Trigonal Li2MgC2O6 from first principles

This crystal was built from Na2MgC2O6 (R-3) by replacing Na by Li.

Structure relaxed by PBEsol in the program VASP. Also run on that structure: the hybrid HSE06 (VASP). Relaxed separately: the machine-learned potential MACE-MPA-0.

Computing times, on virtual CPUs of a shared server
Method | k-points | One run
PBEsol (VASP) | 6×6×6 | 1.8 min on 1 CPU
HSE06 (VASP) | 3×3×3 | 5.3 min on 1 CPU
MACE-MPA-0 | n/a | under 1 s on 1 CPU
One run is the wall time to compute the 11-atom cell from scratch, at fixed geometry with those k-points, plus any analysis of its bands, orbitals and charges, which differs between methods.

A machine-learned potential finds that this structure, once disturbed, distorts and gains at least 7 meV per atom. The formation energy's elemental references include diamond-cubic C. In PBEsol, the valence edge lies off the points of symmetry and was only roughly located, which at times puts the hole mass 10% or more off.

The crystal is trigonal (R-3). Its primitive cell in extended XYZ format, in Å:
11
Lattice="2.3483 -1.3558 -5.2355 -2.3483 -1.3558 -5.2355 0 2.7116 -5.2355" pbc="T T T"
C 0 0 -6.486
C 0 0 -9.22
O -0.733 1.067 -9.205
O -0.557 -1.169 -9.205
O 1.291 0.102 -9.205
O 0.733 -1.067 -6.501
O -1.291 -0.102 -6.501
O 0.557 1.169 -6.501
Li 0 0 -12.532
Li 0 0 -3.175
Mg 0 0 0

Li has 3 O at 1.97 Å; Mg has 6 O at 2.07 Å; C has 3 O at 1.29 Å.

Property | Method and value
Band gap (eV) | PBEsol gives 4.46, HSE06 gives 6.54
Formation energy (eV/atom) | PBEsol gives −2.035, MACE-MPA-0 gives −2.110
Volume per atom (Å³) | PBEsol gives 9.09, MACE-MPA-0 gives 9.58
Mean static permittivity | PBEsol gives 8.1
Harmonic-mean hole mass (m_e) | PBEsol gives 3.97
Long-wavelength refractive index | PBEsol gives 1.64
Highest TO phonon at Γ (cm⁻¹) | PBEsol gives 1432, MACE-MPA-0 gives 1380

In PBEsol the gap is indirect; the valence edge is mainly O p; the conduction edge is mainly C p and O p.

At 0 K, PBEsol finds almost no stiffness against one strain.